Relaxed structures: AgCu2SbTe4

One point defect at a time was put into AgCu2SbTe4: Ag vacancy; Sb vacancy. The perfect cell has 40 atoms. Its lattice was held, and the atoms relaxed.

A neutral Ag vacancy in AgCu2SbTe4 (I-42m), 40-atom cell, relaxed in r2SCAN:
{"group": "I-4", "cell": {"a": 13.915, "c": 12.211}, "sites": [["Ag", "8g", 0.1002, 0.2993, 0.5004], ["Cu", "2c", 0, 0.5, 0.25], ["Cu", "2d", 0, 0.5, 0.75], ["Cu", "8g", 0.0958, 0.8015, 0.2449], ["Cu", "8g", 0.1017, 0.8036, 0.754], ["Sb", "2b", 0, 0, 0.5], ["Sb", "8g", 0.1006, 0.2991, 0.0025], ["Te", "8g", 0.0472, 0.6524, 0.3564], ["Te", "8g", 0.0479, 0.1418, 0.1303], ["Te", "8g", 0.0504, 0.1511, 0.6432], ["Te", "8g", 0.051, 0.6502, 0.8592], ["Te", "8g", 0.2482, 0.2502, 0.3571]]}

A neutral Ag vacancy in AgCu2SbTe4 (I-42m), 40-atom cell, relaxed in PBEsol:
{"group": "I-4", "cell": {"a": 13.733, "c": 12.16}, "sites": [["Ag", "8g", 0.0998, 0.2995, 0.5001], ["Cu", "2c", 0, 0.5, 0.25], ["Cu", "2d", 0, 0.5, 0.75], ["Cu", "8g", 0.0954, 0.8022, 0.2441], ["Cu", "8g", 0.1014, 0.804, 0.7546], ["Sb", "2b", 0, 0, 0.5], ["Sb", "8g", 0.1009, 0.2979, 0.0026], ["Te", "8g", 0.0454, 0.6533, 0.3551], ["Te", "8g", 0.0463, 0.1363, 0.1294], ["Te", "8g", 0.0512, 0.1536, 0.6441], ["Te", "8g", 0.053, 0.6496, 0.8586], ["Te", "8g", 0.2455, 0.2511, 0.3557]]}

A neutral Sb vacancy in AgCu2SbTe4 (I-42m), 40-atom cell, relaxed in r2SCAN:
{"group": "I-4", "cell": {"a": 13.915, "c": 12.211}, "sites": [["Ag", "2d", 0, 0.5, 0.75], ["Ag", "8g", 0.0957, 0.7838, 0.2578], ["Cu", "2a", 0, 0, 0], ["Cu", "2b", 0, 0, 0.5], ["Cu", "8g", 0.0936, 0.3006, 0.4957], ["Cu", "8g", 0.1046, 0.3057, 0.0025], ["Sb", "8g", 0.0964, 0.8012, 0.7489], ["Te", "8g", 0.0426, 0.6281, 0.3856], ["Te", "8g", 0.0479, 0.1531, 0.11], ["Te", "8g", 0.049, 0.6492, 0.8939], ["Te", "8g", 0.06, 0.1475, 0.6079], ["Te", "8g", 0.2484, 0.2515, 0.3903]]}

A neutral Sb vacancy in AgCu2SbTe4 (I-42m), 40-atom cell, relaxed in PBEsol:
{"group": "I-4", "cell": {"a": 13.733, "c": 12.16}, "sites": [["Ag", "2a", 0, 0, 0], ["Ag", "8g", 0.0966, 0.285, 0.5071], ["Cu", "2c", 0, 0.5, 0.25], ["Cu", "2d", 0, 0.5, 0.75], ["Cu", "8g", 0.093, 0.8014, 0.7438], ["Cu", "8g", 0.1051, 0.8061, 0.2545], ["Sb", "8g", 0.0954, 0.3005, 0.999], ["Te", "8g", 0.0421, 0.1259, 0.6303], ["Te", "8g", 0.0458, 0.654, 0.3597], ["Te", "8g", 0.0477, 0.146, 0.1463], ["Te", "8g", 0.0628, 0.6476, 0.8558], ["Te", "8g", 0.2469, 0.2494, 0.3587]]}
